Relaxed structures from a DFT study of Ta on Dy's site in Dy2O3 (Ia-3)

They can include metastable forms and reference structures, such as a clean host or a free molecule. Learned potentials proposed many of the starting structures, and made any amorphous part.

A periodic cell (Dy31O48Ta, charge -2), relaxed in HSE06:
80
Lattice="0 0 -10.5989 0 10.5989 0 10.5989 0 0" pbc="T T T"
Dy 7.947 7.654 -10.567
Dy 2.698 8.318 -10.579
Dy 5.354 10.542 -10.574
Dy 0.148 0.167 -10.487
Dy 2.489 2.944 -10.419
O 3.834 1.293 -9.666
O 6.753 3.932 -9.564
O 1.509 6.73 -9.545
O 9.163 9.282 -9.543
O 4.316 9.079 -9.267
O 9.453 1.557 -9.225
O 0.875 3.981 -9.213
O 3.899 4.342 -9.159
O 6.344 6.795 -9.235
O 6.646 1.072 -9.088
O 9.224 6.412 -9.073
O 1.511 9.63 -9.024
Dy 5.201 2.667 -8.31
Dy 0.046 8.007 -8.287
Ta 2.64 0.573 -8.236
Dy 8.29 0.028 -7.956
Dy 7.601 5.293 -7.97
Dy 2.269 5.266 -7.923
Dy 0.174 2.557 -7.703
Dy 5.229 7.975 -7.595
O 4.184 1.287 -6.839
O 9.203 4.255 -6.821
O 3.9 6.281 -6.789
O 6.694 9.536 -6.834
O 1.429 0.776 -6.748
O 6.288 3.752 -6.685
O 1.018 6.796 -6.666
O 9.549 9.098 -6.662
O 9.162 1.361 -6.349
O 1.43 3.934 -6.252
O 6.791 6.646 -6.344
O 3.947 9.038 -6.103
Dy 2.675 2.289 -5.407
Dy 5.278 10.558 -5.365
Dy 7.966 2.974 -5.347
Dy 5.288 5.285 -5.305
Dy 10.544 5.299 -5.322
Dy 2.639 7.567 -5.271
Dy 7.936 8.277 -5.313
Dy 10.575 10.565 -5.253
O 6.82 1.363 -4.271
O 3.795 3.888 -4.292
O 9.079 6.689 -4.233
O 1.482 9.201 -4.217
O 1.052 1.522 -3.995
O 3.936 1.047 -3.873
O 9.514 3.809 -3.941
O 4.25 6.73 -3.9
O 6.372 9.095 -3.932
O 6.661 4.241 -3.81
O 1.33 6.313 -3.752
O 9.226 9.535 -3.785
Dy 5.285 2.626 -2.996
Dy 0.007 7.963 -2.942
Dy 2.332 0.015 -2.679
Dy 7.631 0.016 -2.652
Dy 8.259 5.315 -2.657
Dy 2.978 5.238 -2.627
Dy 0.002 2.674 -2.344
Dy 5.299 7.948 -2.341
O 9.251 1.093 -1.501
O 1.339 4.27 -1.452
O 6.663 6.369 -1.507
O 3.96 9.567 -1.53
O 6.349 1.481 -1.384
O 4.246 3.77 -1.376
O 9.5 6.849 -1.368
O 1.073 9.145 -1.325
O 1.523 1.425 -1.188
O 9.081 3.973 -1.056
O 3.781 6.678 -1.069
O 6.827 9.227 -1.069
Dy 7.93 2.336 -0.013
Dy 5.271 5.297 -0.027
Dy 10.582 5.383 -0.021

A periodic cell (Dy31O48Ta, charge -2, net moment 2 μB), relaxed in HSE06:
80
Lattice="0 0 -10.5989 0 10.5989 0 10.5989 0 0" pbc="T T T"
Dy 5.281 5.319 -10.594
Dy 10.586 5.338 -10.589
Dy 7.978 7.629 -10.561
Dy 5.286 0.012 -10.535
Dy 2.675 8.35 -10.532
O 3.936 1.524 -9.812
O 6.77 3.931 -9.56
O 1.498 6.711 -9.568
O 9.165 9.248 -9.552
O 9.531 1.532 -9.252
O 1.023 3.831 -9.253
O 6.331 6.822 -9.231
O 6.691 1.049 -9.079
O 3.904 4.285 -9.106
O 9.223 6.339 -9.081
O 4.181 9.21 -9.078
O 1.447 9.758 -9.115
Dy 5.218 2.586 -8.323
Dy 0.156 8.068 -8.203
Dy 2.275 5.302 -7.953
Dy 8.311 0.001 -7.944
Dy 7.596 5.298 -7.95
Dy 10.591 2.66 -7.641
Dy 5.286 7.963 -7.586
Ta 2.705 10.201 -7.559
O 1.405 1.101 -7.014
O 4.165 1.321 -6.767
O 9.193 4.241 -6.794
O 3.902 6.322 -6.812
O 6.7 9.556 -6.808
O 6.3 3.757 -6.671
O 0.924 6.649 -6.686
O 9.486 9.07 -6.678
O 9.149 1.351 -6.358
O 1.494 3.894 -6.346
O 6.785 6.656 -6.339
O 3.973 9.161 -6.196
Dy 2.662 2.244 -5.366
Dy 2.525 7.683 -5.443
Dy 0.191 10.463 -5.44
Dy 5.341 0.024 -5.325
Dy 7.946 2.961 -5.322
Dy 5.26 5.305 -5.308
Dy 10.587 5.253 -5.278
Dy 7.957 8.282 -5.29
O 3.779 3.903 -4.283
O 6.821 1.379 -4.238
O 9.088 6.649 -4.234
O 1.522 9.177 -4.099
O 1.068 1.47 -3.991
O 9.508 3.769 -3.924
O 4.264 6.806 -3.934
O 6.367 9.115 -3.92
O 3.961 1.044 -3.8
O 6.655 4.255 -3.807
O 1.343 6.341 -3.828
O 9.264 9.532 -3.823
Dy 5.296 2.651 -2.98
Dy 0.004 7.951 -2.961
Dy 2.989 5.346 -2.695
Dy 7.641 10.591 -2.655
Dy 2.336 0.005 -2.64
Dy 8.266 5.295 -2.644
Dy 0.006 2.645 -2.351
Dy 5.295 7.964 -2.318
O 9.239 1.065 -1.508
O 1.345 4.293 -1.548
O 6.665 6.355 -1.489
O 3.943 9.557 -1.457
O 6.362 1.492 -1.38
O 4.254 3.865 -1.411
O 9.529 6.804 -1.36
O 1.046 9.105 -1.31
O 1.492 1.409 -1.093
O 9.1 3.933 -1.049
O 3.789 6.708 -1.031
O 6.827 9.229 -1.042
Dy 0.024 0.051 0
Dy 7.931 2.323 -0.009
Dy 2.647 3.03 -0.035

A periodic cell (Dy31O48Ta, charge +2), relaxed in DD-RSH-CAM:
80
Lattice="0 0 -10.5989 0 10.5989 0 10.5989 0 0" pbc="T T T"
Dy 7.96 7.626 -10.594
Dy 2.673 8.311 -10.587
O 6.779 3.929 -9.542
O 1.499 6.724 -9.535
O 9.174 9.243 -9.55
O 3.606 1.242 -9.351
O 9.544 1.503 -9.227
O 1.033 3.829 -9.234
O 6.308 6.832 -9.238
O 6.645 1.058 -9.104
O 3.921 4.208 -9.103
O 9.223 6.372 -9.083
O 4.164 9.286 -9.099
O 1.551 9.709 -8.936
Dy 5.306 2.659 -8.272
Dy 0.008 7.948 -8.27
Ta 3.017 0.001 -7.952
Dy 8.292 0 -7.951
Dy 2.309 5.299 -7.952
Dy 7.611 5.3 -7.951
Dy 0.008 2.651 -7.633
Dy 5.305 7.94 -7.631
O 1.552 0.891 -6.967
O 4.164 1.312 -6.804
O 9.222 4.227 -6.819
O 3.921 6.39 -6.8
O 6.644 9.541 -6.799
O 6.308 3.767 -6.665
O 1.033 6.77 -6.669
O 9.544 9.096 -6.676
O 3.605 9.357 -6.553
O 9.173 1.356 -6.353
O 1.499 3.875 -6.368
O 6.779 6.67 -6.36
Dy 2.673 2.288 -5.316
Dy 7.961 2.973 -5.309
Dy 5.296 5.307 -5.293
Dy 10.592 5.279 -5.299
Dy 2.607 7.595 -5.302
Dy 7.955 8.271 -5.301
Dy 0.013 10.548 -5.302
Dy 5.325 10.589 -5.291
O 6.782 1.348 -4.287
O 3.794 3.909 -4.274
O 9.113 6.669 -4.252
O 1.52 9.219 -4.234
O 1.065 1.496 -3.99
O 9.544 3.792 -3.936
O 4.24 6.815 -3.938
O 6.336 9.101 -3.934
O 3.938 1.032 -3.841
O 6.67 4.245 -3.815
O 1.377 6.343 -3.819
O 9.245 9.558 -3.814
Dy 5.299 2.655 -3
Dy 0.005 7.941 -2.973
Dy 2.324 0 -2.652
Dy 7.618 0 -2.652
Dy 2.989 5.299 -2.652
Dy 8.284 5.299 -2.652
Dy 0.004 2.658 -2.331
Dy 5.298 7.944 -2.304
O 9.245 1.041 -1.489
O 1.376 4.256 -1.485
O 6.67 6.355 -1.489
O 3.938 9.567 -1.463
O 6.336 1.498 -1.37
O 4.24 3.784 -1.366
O 9.543 6.807 -1.369
O 1.065 9.103 -1.314
O 1.52 1.381 -1.07
O 9.113 3.93 -1.052
O 3.794 6.69 -1.031
O 6.782 9.251 -1.018
Dy 5.325 0.01 -0.013
Dy 0.015 0.051 -0.002
Dy 7.955 2.328 -0.003
Dy 2.607 3.005 -0.002
Dy 5.295 5.292 -0.011
Dy 10.592 5.32 -0.005

A periodic cell (Dy31O48Ta, charge +1, net moment 1 μB), relaxed in DD-RSH-CAM:
80
Lattice="0 0 -10.5989 0 10.5989 0 10.5989 0 0" pbc="T T T"
Dy 0.033 0.036 -10.582
Dy 2.614 2.998 -10.594
Dy 7.958 7.623 -10.592
Dy 2.666 8.304 -10.589
Dy 5.302 10.594 -10.585
O 9.157 9.242 -9.553
O 6.787 3.925 -9.544
O 1.502 6.695 -9.546
O 3.594 1.262 -9.382
O 9.548 1.503 -9.221
O 1.035 3.82 -9.23
O 6.323 6.817 -9.232
O 4.208 9.188 -9.173
O 6.651 1.055 -9.104
O 3.923 4.214 -9.1
O 9.227 6.37 -9.089
O 1.525 9.637 -9
Dy 5.293 2.639 -8.263
Dy 0.029 7.964 -8.286
Ta 3.033 0 -7.951
Dy 8.293 -0.001 -7.952
Dy 2.311 5.299 -7.951
Dy 7.611 5.301 -7.951
Dy 0.029 2.635 -7.617
Dy 5.294 7.96 -7.641
O 1.526 0.962 -6.903
O 9.227 4.228 -6.815
O 3.923 6.386 -6.803
O 6.65 9.545 -6.799
O 4.209 1.41 -6.73
O 6.324 3.781 -6.671
O 1.035 6.78 -6.673
O 9.549 9.097 -6.682
O 3.593 9.336 -6.522
O 9.156 1.357 -6.351
O 1.502 3.905 -6.356
O 6.786 6.674 -6.358
Dy 5.301 0.005 -5.316
Dy 2.667 2.295 -5.315
Dy 7.959 2.976 -5.31
Dy 5.298 5.31 -5.301
Dy 10.59 5.286 -5.304
Dy 2.614 7.601 -5.307
Dy 7.952 8.284 -5.304
Dy 0.032 10.564 -5.321
O 6.779 1.353 -4.285
O 3.803 3.923 -4.263
O 9.106 6.673 -4.252
O 1.513 9.217 -4.237
O 1.054 1.491 -3.969
O 9.545 3.796 -3.934
O 4.242 6.815 -3.94
O 6.335 9.105 -3.935
O 3.933 1.035 -3.825
O 6.671 4.247 -3.815
O 1.371 6.345 -3.816
O 9.241 9.563 -3.82
Dy 5.298 2.651 -2.998
Dy 0.001 7.95 -2.978
Dy 2.316 0 -2.652
Dy 7.611 0.001 -2.652
Dy 2.986 5.3 -2.651
Dy 8.285 5.298 -2.652
Dy 10.598 2.648 -2.326
Dy 5.295 7.949 -2.305
O 9.242 1.035 -1.483
O 1.371 4.253 -1.489
O 6.672 6.353 -1.49
O 3.933 9.565 -1.478
O 6.333 1.494 -1.369
O 4.242 3.783 -1.365
O 9.544 6.804 -1.37
O 1.053 9.109 -1.335
O 1.513 1.383 -1.068
O 9.107 3.927 -1.051
O 3.803 6.676 -1.04
O 6.779 9.246 -1.021
Dy 7.95 2.316 -0.001
Dy 5.299 5.288 -0.004
Dy 10.591 5.314 -0.001

A periodic cell (Dy31O48Ta), relaxed in DD-RSH-CAM:
80
Lattice="0 0 -10.5989 0 10.5989 0 10.5989 0 0" pbc="T T T"
Dy 0.075 0.103 -10.569
Dy 7.952 7.623 -10.586
Dy 2.693 8.318 -10.583
Dy 5.368 10.57 -10.596
Dy 2.554 2.934 -10.508
O 3.874 1.326 -9.594
O 6.787 3.937 -9.555
O 9.186 9.248 -9.563
O 1.506 6.738 -9.547
O 9.512 1.523 -9.244
O 0.972 3.921 -9.229
O 6.3 6.835 -9.239
O 6.7 1.053 -9.111
O 3.907 4.217 -9.098
O 9.219 6.379 -9.083
O 4.106 9.347 -9.104
O 1.493 9.668 -8.964
Dy 5.322 2.65 -8.323
Dy 0.019 7.952 -8.275
Ta 2.75 0.372 -8.246
Dy 8.319 10.598 -7.962
Dy 2.293 5.299 -7.95
Dy 7.606 5.31 -7.95
Dy 0.088 2.587 -7.682
Dy 5.226 8.004 -7.585
O 4.039 1.318 -6.933
O 1.476 0.851 -6.849
O 9.229 4.227 -6.834
O 3.914 6.309 -6.804
O 6.696 9.555 -6.832
O 6.318 3.741 -6.673
O 1.032 6.769 -6.668
O 9.555 9.082 -6.676
O 9.181 1.349 -6.362
O 1.502 3.87 -6.361
O 6.771 6.665 -6.354
O 3.944 9.065 -6.094
Dy 5.295 10.553 -5.35
Dy 2.666 2.269 -5.328
Dy 7.978 2.96 -5.326
Dy 5.292 5.282 -5.308
Dy 10.59 5.269 -5.318
Dy 2.655 7.561 -5.268
Dy 7.946 8.271 -5.314
Dy 0.017 10.532 -5.292
O 6.816 1.363 -4.268
O 3.795 3.881 -4.272
O 9.109 6.663 -4.263
O 1.493 9.185 -4.213
O 1.064 1.485 -3.993
O 3.948 1.042 -3.867
O 9.546 3.79 -3.945
O 4.26 6.722 -3.893
O 6.366 9.107 -3.938
O 6.674 4.234 -3.819
O 1.351 6.292 -3.767
O 9.243 9.534 -3.811
Dy 5.306 2.634 -2.992
Dy 0.009 7.933 -2.965
Dy 7.633 -0.001 -2.668
Dy 8.277 5.298 -2.665
Dy 2.35 10.578 -2.677
Dy 2.993 5.253 -2.624
Dy 0.015 2.656 -2.344
Dy 5.311 7.932 -2.335
O 9.261 1.058 -1.496
O 1.364 4.238 -1.465
O 6.666 6.337 -1.492
O 3.966 9.546 -1.489
O 6.361 1.479 -1.378
O 4.244 3.766 -1.354
O 9.52 6.814 -1.376
O 1.08 9.109 -1.311
O 1.532 1.377 -1.156
O 9.111 3.942 -1.069
O 6.822 9.216 -1.058
O 3.796 6.685 -1.026
Dy 7.96 2.33 -0.023
Dy 5.277 5.289 -0.002
Dy 10.594 5.34 -0.021

A periodic cell (Dy31O48Ta, charge -1, net moment 1 μB), relaxed in DD-RSH-CAM:
80
Lattice="0 0 -10.5989 0 10.5989 0 10.5989 0 0" pbc="T T T"
Dy 7.952 7.629 -10.584
Dy 2.684 8.32 -10.57
Dy 5.359 10.558 -10.583
Dy 0.134 0.126 -10.512
Dy 2.534 2.913 -10.47
O 3.893 1.33 -9.643
O 6.784 3.936 -9.559
O 1.504 6.717 -9.557
O 9.166 9.254 -9.557
O 9.491 1.531 -9.234
O 0.943 3.942 -9.222
O 6.306 6.83 -9.238
O 6.694 1.052 -9.105
O 3.902 4.238 -9.104
O 9.216 6.38 -9.093
O 4.143 9.302 -9.127
O 1.457 9.592 -9.002
Ta 2.714 0.416 -8.251
Dy 5.292 2.64 -8.319
Dy 0.025 7.967 -8.285
Dy 8.313 0.001 -7.963
Dy 2.286 5.298 -7.951
Dy 7.607 5.305 -7.957
Dy 0.129 2.559 -7.696
Dy 5.224 8.008 -7.591
O 4.129 1.367 -6.856
O 1.472 0.814 -6.809
O 9.23 4.237 -6.833
O 3.911 6.309 -6.804
O 6.696 9.55 -6.83
O 6.329 3.755 -6.682
O 1.032 6.772 -6.668
O 9.55 9.08 -6.671
O 9.182 1.349 -6.36
O 6.773 6.663 -6.353
O 1.499 3.879 -6.348
O 3.948 9.064 -6.091
Dy 5.291 10.573 -5.363
Dy 2.679 2.267 -5.346
Dy 7.982 2.963 -5.338
Dy 5.29 5.277 -5.314
Dy 10.588 5.268 -5.323
Dy 2.654 7.563 -5.27
Dy 7.941 8.271 -5.312
Dy 0.013 10.536 -5.289
O 6.826 1.365 -4.266
O 3.798 3.882 -4.271
O 9.107 6.663 -4.261
O 1.492 9.183 -4.215
O 1.063 1.486 -3.995
O 3.949 1.042 -3.855
O 9.542 3.793 -3.948
O 4.258 6.72 -3.897
O 6.37 9.103 -3.935
O 6.674 4.236 -3.823
O 1.351 6.296 -3.766
O 9.242 9.528 -3.806
Dy 5.307 2.631 -2.988
Dy 0.011 7.94 -2.959
Dy 7.638 0.001 -2.66
Dy 8.274 5.298 -2.666
Dy 2.347 10.581 -2.676
Dy 2.993 5.245 -2.618
Dy 0.012 2.649 -2.346
Dy 5.308 7.934 -2.336
O 9.262 1.064 -1.492
O 1.358 4.239 -1.465
O 6.665 6.338 -1.497
O 3.963 9.541 -1.495
O 6.364 1.473 -1.381
O 4.255 3.772 -1.362
O 9.514 6.819 -1.38
O 1.082 9.118 -1.322
O 1.531 1.39 -1.183
O 9.102 3.945 -1.073
O 6.823 9.21 -1.069
O 3.795 6.679 -1.033
Dy 7.955 2.324 -0.022
Dy 5.273 5.286 -0.004
Dy 10.59 5.343 -0.025

A periodic cell (Dy31O48Ta, charge -2), relaxed in DD-RSH-CAM:
80
Lattice="0 0 -10.5989 0 10.5989 0 10.5989 0 0" pbc="T T T"
Dy 7.95 7.652 -10.568
Dy 2.699 8.318 -10.579
Dy 5.352 10.543 -10.58
Dy 0.141 0.165 -10.493
Dy 2.493 2.947 -10.429
O 3.837 1.291 -9.662
O 6.755 3.931 -9.563
O 1.506 6.734 -9.544
O 9.167 9.278 -9.538
O 4.323 9.071 -9.276
O 9.447 1.554 -9.226
O 0.88 3.983 -9.218
O 3.903 4.337 -9.165
O 6.349 6.792 -9.234
O 6.647 1.069 -9.094
O 9.223 6.412 -9.076
O 1.514 9.635 -9.027
Dy 5.206 2.664 -8.309
Dy 0.046 8.004 -8.284
Ta 2.63 0.591 -8.236
Dy 8.29 0.028 -7.956
Dy 7.6 5.294 -7.97
Dy 2.271 5.262 -7.925
Dy 0.16 2.568 -7.706
Dy 5.231 7.975 -7.596
O 4.181 1.281 -6.838
O 9.195 4.259 -6.813
O 3.901 6.28 -6.789
O 6.696 9.534 -6.83
O 1.421 0.783 -6.741
O 6.292 3.752 -6.683
O 1.022 6.794 -6.667
O 9.549 9.101 -6.663
O 9.162 1.362 -6.349
O 1.422 3.935 -6.251
O 6.789 6.646 -6.344
O 3.953 9.032 -6.102
Dy 2.673 2.293 -5.404
Dy 5.276 10.552 -5.363
Dy 7.968 2.976 -5.34
Dy 5.289 5.285 -5.305
Dy 10.544 5.302 -5.32
Dy 2.643 7.567 -5.271
Dy 7.936 8.278 -5.312
Dy 10.574 10.564 -5.25
O 6.816 1.363 -4.272
O 3.798 3.888 -4.289
O 9.081 6.69 -4.231
O 1.479 9.199 -4.215
O 1.049 1.519 -3.994
O 3.934 1.047 -3.875
O 9.514 3.814 -3.938
O 4.251 6.726 -3.898
O 6.374 9.094 -3.929
O 6.663 4.241 -3.811
O 1.333 6.316 -3.754
O 9.225 9.533 -3.786
Dy 5.285 2.625 -2.999
Dy 0.007 7.963 -2.942
Dy 2.329 0.015 -2.68
Dy 7.628 0.015 -2.652
Dy 8.261 5.315 -2.655
Dy 2.979 5.241 -2.627
Dy 0.002 2.675 -2.342
Dy 5.299 7.945 -2.338
O 9.246 1.098 -1.503
O 1.339 4.271 -1.454
O 6.665 6.369 -1.503
O 3.958 9.565 -1.53
O 6.351 1.481 -1.388
O 4.247 3.773 -1.38
O 9.502 6.846 -1.368
O 1.075 9.146 -1.326
O 1.52 1.426 -1.189
O 9.083 3.971 -1.056
O 3.785 6.677 -1.068
O 6.825 9.224 -1.069
Dy 7.928 2.335 -0.013
Dy 5.275 5.297 -0.025
Dy 10.582 5.38 -0.019

A periodic cell (Dy31O48Ta, charge -2, net moment 2 μB), relaxed in DD-RSH-CAM:
80
Lattice="0 0 -10.5989 0 10.5989 0 10.5989 0 0" pbc="T T T"
Dy 0.024 0.051 -10.598
Dy 5.282 5.319 -10.592
Dy 10.587 5.337 -10.589
Dy 7.979 7.629 -10.562
Dy 5.283 0.01 -10.535
Dy 2.672 8.348 -10.536
O 3.94 1.527 -9.812
O 6.767 3.928 -9.556
O 1.497 6.712 -9.564
O 9.165 9.248 -9.55
O 1.027 3.832 -9.251
O 9.53 1.528 -9.248
O 6.335 6.819 -9.231
O 6.69 1.05 -9.081
O 3.904 4.282 -9.106
O 9.222 6.339 -9.086
O 4.177 9.202 -9.085
O 1.446 9.75 -9.123
Dy 5.218 2.585 -8.319
Dy 0.153 8.066 -8.202
Dy 2.276 5.303 -7.952
Dy 7.598 5.297 -7.95
Dy 8.308 -0.001 -7.944
Dy 10.595 2.656 -7.639
Dy 5.284 7.965 -7.589
Ta 2.703 10.199 -7.568
O 1.409 1.101 -6.994
O 4.156 1.323 -6.762
O 9.194 4.236 -6.793
O 3.902 6.326 -6.809
O 6.7 9.554 -6.805
O 6.304 3.76 -6.671
O 0.931 6.648 -6.686
O 9.482 9.073 -6.679
O 9.149 1.352 -6.362
O 1.493 3.894 -6.347
O 6.784 6.657 -6.342
O 3.976 9.163 -6.205
Dy 2.662 2.252 -5.362
Dy 2.53 7.686 -5.439
Dy 0.181 10.466 -5.436
Dy 5.337 0.02 -5.326
Dy 7.947 2.961 -5.32
Dy 5.262 5.306 -5.309
Dy 10.587 5.257 -5.281
Dy 7.956 8.281 -5.292
O 3.784 3.905 -4.281
O 6.817 1.38 -4.238
O 9.089 6.651 -4.232
O 1.519 9.182 -4.1
O 1.072 1.47 -3.988
O 9.508 3.774 -3.924
O 4.267 6.802 -3.931
O 6.37 9.116 -3.919
O 3.956 1.047 -3.805
O 6.658 4.253 -3.809
O 1.345 6.344 -3.83
O 9.26 9.528 -3.824
Dy 5.296 2.651 -2.981
Dy 0.005 7.952 -2.962
Dy 2.988 5.346 -2.694
Dy 7.64 10.592 -2.655
Dy 2.334 0.006 -2.639
Dy 8.268 5.295 -2.643
Dy 0.005 2.645 -2.351
Dy 5.296 7.964 -2.316
O 9.237 1.067 -1.506
O 1.347 4.29 -1.546
O 6.668 6.356 -1.486
O 3.942 9.556 -1.457
O 6.364 1.49 -1.381
O 4.253 3.868 -1.413
O 9.529 6.801 -1.362
O 1.047 9.11 -1.315
O 1.489 1.412 -1.095
O 9.102 3.932 -1.051
O 3.793 6.708 -1.034
O 6.824 9.228 -1.043
Dy 7.931 2.321 -0.007
Dy 2.649 3.028 -0.036
